Monoclinic InGa4ScN6 from first principles

InGa4ScN6 was built from InGa4AlN6 (Cm; itself made from GaN by substitution) by replacing Al by Sc.

Method
PBEsol: plane-wave DFT (VASP), gave the structure
PET-OMAD-S: machine-learned potential, relaxed for itself

Computing times, on virtual CPUs of a shared server
Method | k-points | One run
PBEsol (VASP) | 8×8×3 | 5.4 min on 1 CPU
PET-OMAD-S | n/a | under 1 s on 1 CPU
One run is the wall time to compute the 12-atom cell from scratch, at fixed geometry with those k-points, plus any analysis of its bands, orbitals and charges, which differs between methods.

Structure
The crystal is monoclinic (Cm). Its primitive cell in fractional coordinates:
a, b, c = 3.285, 6.24, 7.787 Å; α, β, γ = 103.61°, 90°, 105.26°
N 0.1691 0.3381 0.4718
N 0.5745 0.1491 0.7608
N 0.5236 0.0472 0.1408
N 0.9057 0.8115 0.4524
N 0.8545 0.7089 0.8365
N 0.229 0.458 0.0836
Sc 0.769 0.538 0.5653
Ga 0.0543 0.1085 0.6131
Ga 0.1101 0.2202 0.2147
Ga 0.7215 0.443 0.9443
Ga 0.4489 0.8978 0.8899
In 0.3898 0.7796 0.2767

Sc has 4 N at 2.05 to 2.11 Å; In has 4 N at 2.12 to 2.14 Å; Ga has 4 N at 1.92 to 2.01 Å.

Stability
At 0 K, PET-OMAD-S finds no imaginary vibration in a supercell of 24 atoms.

Properties
Property | PBEsol | PET-OMAD-S
Band gap (eV) | 1.60 | n/a
Formation energy (eV/atom) | −0.668 | −0.663
Volume per atom (Å³) | 12.44 | 12.45
Bulk modulus (GPa) | n/a | 162
Harmonic-mean electron mass (m_e) | 0.174 | n/a
Harmonic-mean hole mass (m_e) | 0.52 | n/a

In PBEsol the gap is direct; the valence edge is mainly N p; the conduction edge is mainly N s and Ga s. The tight-binding model GFN1-xTB disagrees on the bulk modulus, giving 99 GPa.